Relaxed structures: Cd2SeTe

Biaxial strain was applied to Cd2SeTe in the (0001) plane. Positive strain is tensile. Indices refer to the conventional cell of the ordered crystal (R-3m). The atoms and the rest of the lattice relaxed, so that the only stress is the imposed one.

Cd2SeTe (R-3m), -2.4% biaxial strain in the (0001) plane, relaxed in PBEsol (VASP):
{"group": "R-3m", "cell": {"a": 3.992, "c": 20.957}, "sites": [["Cd", "6c", 0, 0, 0.2439], ["Se", "3b", 0, 0, 0.5], ["Te", "3a", 0, 0, 0]]}

Cd2SeTe (R-3m), -1.2% biaxial strain in the (0001) plane, relaxed in PBEsol (VASP):
{"group": "R-3m", "cell": {"a": 4.041, "c": 20.703}, "sites": [["Cd", "6c", 0, 0, 0.244], ["Se", "3b", 0, 0, 0.5], ["Te", "3a", 0, 0, 0]]}

Cd2SeTe (R-3m), +1.2% biaxial strain in the (0001) plane, relaxed in PBEsol (VASP):
{"group": "R-3m", "cell": {"a": 4.139, "c": 20.186}, "sites": [["Cd", "6c", 0, 0, 0.2442], ["Se", "3b", 0, 0, 0.5], ["Te", "3a", 0, 0, 0]]}

Cd2SeTe (R-3m), +2.4% biaxial strain in the (0001) plane, relaxed in PBEsol (VASP):
{"group": "R-3m", "cell": {"a": 4.188, "c": 19.907}, "sites": [["Cd", "6c", 0, 0, 0.2444], ["Se", "3b", 0, 0, 0.5], ["Te", "3a", 0, 0, 0]]}

Cd2SeTe (R-3m), +2.4% biaxial strain in the (0001) plane, other dimensions held, relaxed in PBEsol (VASP):
{"group": "R-3m", "cell": {"a": 4.188, "c": 20.446}, "sites": [["Cd", "6c", 0, 0, 0.2442], ["Se", "3b", 0, 0, 0.5], ["Te", "3a", 0, 0, 0]]}
